Crystal record: Cd8S3O2SeTe2 (Pmm2)

Cd8S3O2SeTe2 was derived from Cd8S5SeTe2 (Pmm2; itself made from CdS by substitution) by replacing 40% of the S by O in an ordered pattern.

Method
The geometry is from r2SCAN (VASP, 520 eV cutoff) under symmetry constraints. Values from PBEsol (VASP) and the machine-learned potential SevenNet-0 follow a separate relaxation.

Computing times, on virtual CPUs of a shared Intel Xeon server
Method | k-points | One run
r2SCAN (VASP) | 7×4×3 | 3.9 min on 12 CPUs
PBEsol (VASP) | 7×4×3 | 3.7 min on 6 CPUs
HSE06 (VASP) | 4×2×2 | 25 min on 16 CPUs
SevenNet-0 | n/a | under 1 s on 1 CPU
One run is the wall time to compute the 16-atom cell from scratch, at fixed geometry with those k-points, plus any analysis of its bands, orbitals and charges, which differs between methods.

The formation energy's elemental references include the S8 molecule.

Properties
Property | Method and value
Formation energy (eV/atom) | r2SCAN gives −0.719, PBEsol gives −0.554, SevenNet-0 gives −0.619
Volume per atom (Å³) | r2SCAN gives 25.36, PBEsol gives 24.79, SevenNet-0 gives 26.30

It has no band gap in r2SCAN.

Stability
At 0 K, SevenNet-0 finds a vibration that is very soft or unstable.

Structure
data_Cd8S3O2SeTe2
_symmetry_space_group_name_H-M 'Pmm2'
_symmetry_Int_Tables_number 25
_cell_length_a 4.181
_cell_length_b 8.463
_cell_length_c 11.47
_cell_angle_alpha 90
_cell_angle_beta 90
_cell_angle_gamma 90
loop_
_atom_site_label
_atom_site_fract_x
_atom_site_fract_y
_atom_site_fract_z
S1 0 0.253 0.6287
O1 0.5 0 0.858
S2 0.5 0.5 0.8521
O2 0.5 0.5 0.3978
Se1 0.5 0 0.3803
Cd1 0 0 0.9521
Cd2 0.5 0.2879 0.2822
Cd3 0 0 0.5135
Cd4 0 0.5 0.4959
Cd5 0.5 0.2266 0.755
Cd6 0 0.5 0.974
Te1 0 0.2456 0.1222